Crystal record: CsInCl2 (Cmcm)

CsInCl2 was derived from CsAgCl2 (Cmcm) by replacing Ag by In.

VASP relaxed the cell in PBE, with PBE PAW potentials (Cl, In_d, Cs_sv), a 500 eV cutoff, Gaussian smearing of 0.02 eV. That geometry also served for the hybrid HSE06 (VASP). A copy was also relaxed with the machine-learned potential PET-MAD-S 1.6.

Computing times, on virtual CPUs of a shared server
Method | k-points | One run
PBE (VASP) | 5×4×5 | 6.6 min on 1 CPU
HSE06 (VASP) | 3×2×3 | 8.6 min on 6 CPUs
PET-MAD-S 1.6 | n/a | under 1 s on 1 CPU
One run is the wall time to compute the 8-atom cell from scratch, at fixed geometry with those k-points, plus any analysis of its bands, orbitals and charges, which differs between methods.

A machine-learned potential finds that this structure, once disturbed, distorts and gains at least 13 meV per atom. The HSE06 k-mesh misses a band edge, which was reached by a step of 0.44 eV along the PBE bands. In PBE, the valence edge lies off the points of symmetry and was only roughly located, which at times puts the hole mass 10% or more off.

The crystal is orthorhombic (Cmcm). Its primitive cell in JSON:
{"lattice_angstrom": [[4.4226, 0.0, 0.0], [0.0, 0.0, 6.2054], [2.2113, -11.0522, 0.0]], "species": ["Cl", "Cl", "Cl", "Cl", "In", "In", "Cs", "Cs"], "fractional": [[0.1948, 0.25, 0.6105], [0.8052, 0.75, 0.3895], [0.9383, 0.25, 0.1234], [0.0617, 0.75, 0.8766], [0.8022, 0.25, 0.3955], [0.1978, 0.75, 0.6045], [0.5682, 0.25, 0.8636], [0.4318, 0.75, 0.1364]]}

Band gap (eV): PBE gives 1.97, HSE06 gives 2.68
Formation energy (eV/atom): PBE gives −1.380, PET-MAD-S 1.6 gives −1.558
Volume per atom (Å³): PBE gives 37.92, PET-MAD-S 1.6 gives 35.63
Harmonic-mean electron mass (m_e): PBE gives 0.881
Harmonic-mean hole mass (m_e): PBE gives 0.73

In PBE the gap is nearly direct; the valence edge is mainly Cl p and In s; the conduction edge is mainly In p and Cl p.

At 0 K, PET-MAD-S 1.6 finds it unstable, with imaginary vibration at the zone centre (down to 83i cm⁻¹).